Relaxed structures: Cr5NiS8

Films of Cr5NiS8 were cut with (010) or (100) faces. Each has the bulk's composition, and bare surfaces. Indices refer to the conventional cell of the ordered crystal (P-1). The in-plane lattice was held at the bulk's, and all atoms relaxed.

Cr5NiS8 (P-1), spin-polarized, not the ground state, relaxed in PBEsol:
{"group": "P-1", "cell": {"a": 6.196, "b": 6.317, "c": 6.724, "alpha": 105.45, "beta": 105.72, "gamma": 114.8}, "sites": [["Cr", "1b", 0, 0, 0.5], ["Cr", "2i", 0.2339, 0.7241, 0.4869], ["Cr", "2i", 0.2414, 0.7188, 0.993], ["Ni", "1a", 0, 0, 0], ["S", "2i", 0.2129, 0.4474, 0.1666], ["S", "2i", 0.2172, 0.4509, 0.6656], ["S", "2i", 0.2911, 0.0277, 0.828], ["S", "2i", 0.2911, 0.0289, 0.3309]]}

Cr5NiS8 (P-1), spin-polarized, not the ground state, relaxed in r2SCAN (doubtful):
{"group": "P-1", "cell": {"a": 6.582, "b": 6.607, "c": 6.937, "alpha": 105.26, "beta": 105.17, "gamma": 116.29}, "sites": [["Cr", "1b", 0, 0, 0.5], ["Cr", "2i", 0.2453, 0.727, 0.996], ["Cr", "2i", 0.2532, 0.7221, 0.4905], ["Ni", "1a", 0, 0, 0], ["S", "2i", 0.1944, 0.4492, 0.6625], ["S", "2i", 0.1955, 0.4449, 0.1577], ["S", "2i", 0.2909, 0.0237, 0.8257], ["S", "2i", 0.2912, 0.0234, 0.3316]]}

The (010) surface of Cr5NiS8 (P-1), 10.3 Å film, spin-polarized, not the ground state, relaxed in PBEsol (doubtful):
28
Lattice="6.723 -0.0008 0 -1.6779 5.9645 0 0 0 22.82" pbc="T T F"
S 1.615 2.059 6.56
S 5.114 2.499 6.811
Ni 1.655 3.614 7.985
Cr 5.126 0.937 8.228
Cr 1.656 1.019 8.36
S 3.416 4.736 8.442
S -0.006 4.829 8.591
Cr 5.072 3.315 8.987
S 3.435 1.721 9.416
S -0.014 1.787 9.518
Cr 1.828 5.503 9.926
Cr 4.872 5.615 10.125
S 1.774 3.558 11.179
S 5.022 3.667 11.31
S 1.704 0.047 11.51
S 4.952 0.156 11.641
Cr 0.177 4.064 12.695
Cr 3.22 4.176 12.894
S 0.017 1.928 13.302
S 3.291 1.993 13.404
Cr 1.654 0.399 13.834
S 5.055 4.85 14.229
S 1.633 4.943 14.378
Cr 5.07 2.695 14.46
Cr 1.6 2.778 14.592
Ni 5.071 0.101 14.835
S 1.612 1.216 16.009
S 5.111 1.656 16.26

The (100) surface of Cr5NiS8 (P-1), 10.1 Å film, spin-polarized, not the ground state, relaxed in PBEsol:
28
Lattice="6.3168 0.0004 0 -1.7907 6.4801 0 0 0 21.0037" pbc="T T F"
S 2.052 0.471 6.556
S 1.205 3.817 6.599
S 4.506 2.96 6.906
S 3.663 6.229 6.866
Cr 0.138 1.795 7.189
Cr -0.754 4.964 7.183
Cr 1.659 5.682 8.044
Ni 2.536 2.497 8.167
Cr 5.026 3.091 9.1
Cr 4.12 6.381 9.092
S 0.63 1.911 9.266
S -0.289 5.131 9.27
S 3.82 1.034 9.497
S 2.952 4.333 9.515
S 4.848 3.045 11.489
S 3.98 6.344 11.507
S 1.772 2.245 11.733
S 0.854 5.466 11.738
Cr 3.68 0.996 11.912
Cr 2.774 4.286 11.904
Ni -1.052 4.879 12.837
Cr -0.176 1.695 12.959
Cr 2.238 2.412 13.821
Cr 1.345 5.582 13.815
S 4.138 1.148 14.137
S 3.294 4.417 14.098
S 1.222 0.426 14.447
S 0.278 3.56 14.405

The (100) surface of Cr5NiS8 (P-1), 10.1 Å film, spin-polarized, not the ground state, relaxed in r2SCAN (doubtful):
28
Lattice="6.6095 0.0206 0 -1.853 6.6851 0 0 0 21.0037" pbc="T T F"
S 2.294 0.617 6.309
S 1.343 4 6.287
Cr -0.772 5.182 6.64
Cr 0.236 1.877 6.714
S 4.792 3.096 6.784
S 3.878 6.491 6.798
Ni 2.682 2.538 7.814
Cr 1.735 5.874 7.821
S 0.603 1.984 8.987
S -0.333 5.298 8.984
Cr 5.196 3.221 9.171
Cr 4.307 6.597 9.21
S 3.968 1.08 9.377
S 3.043 4.447 9.372
S 5.143 3.195 11.632
S 4.217 6.562 11.627
Cr 3.878 1.045 11.793
Cr 2.989 4.421 11.832
S 1.909 2.324 12.019
S 0.973 5.638 12.017
Cr -0.159 1.747 13.182
Ni -1.106 5.084 13.19
S 4.307 1.151 14.205
S 3.393 4.546 14.22
Cr 1.34 5.745 14.29
Cr 2.348 2.439 14.364
S 1.135 0.319 14.695
S 0.233 3.621 14.717
